Crystal record: MgAu6Zn (P4/mmm)

This crystal was derived from MgAg6Zn (P4/mmm; itself made from MgAg3 by substitution) by replacing Ag by Au.

How was it computed?
r2SCAN: meta-GGA DFT (VASP), gave the structure
PBEsol: plane-wave DFT (VASP), relaxed for itself
PET-OMAD-S: machine-learned potential, relaxed for itself

Computing times, on virtual CPUs of a shared Intel Xeon server
Method | k-points | One run
r2SCAN (VASP) | 9×9×5 | not given
r2SCAN (GPAW) | 9×9×5 | 3 min on 8 CPUs
PBEsol (VASP) | 9×9×5 | not given
LAK (VASP) | 9×9×5 | not given
PET-OMAD-S | n/a | under 1 s on 1 CPU
One run is the wall time to compute the 8-atom cell from scratch, at fixed geometry with those k-points, plus any analysis of its bands, orbitals and charges, which differs between methods.

The density of states is a broadened average over interpolated bands, and can be 20% or more from the value at the Fermi level itself.

What does the calculation predict?
Method | Formation energy (eV/atom) | Volume per atom (Å³) | Bulk modulus (GPa) | Density of states at E_F (states/eV per atom)
r2SCAN | −0.261 | 16.97 | n/a | 0.30
PBEsol | −0.270 | 16.55 | n/a | 0.32
PET-OMAD-S | −0.272 | 16.45 | 139 | n/a

It has no band gap in r2SCAN, and the states at the Fermi level are mainly Au d and Au p.

What is known of its stability?
At 0 K, PET-OMAD-S finds no imaginary vibration in a supercell of 32 atoms.

Where are the atoms?
data_MgAu6Zn
_symmetry_space_group_name_H-M 'P4/mmm'
_symmetry_Int_Tables_number 123
_cell_length_a 4.112
_cell_length_b 4.112
_cell_length_c 8.031
_cell_angle_alpha 90
_cell_angle_beta 90
_cell_angle_gamma 90
loop_
_atom_site_label
_atom_site_fract_x
_atom_site_fract_y
_atom_site_fract_z
Mg1 0 0 0.5
Zn1 0 0 0
Au1 0 0.5 0.2474
Au2 0.5 0.5 0
Au3 0.5 0.5 0.5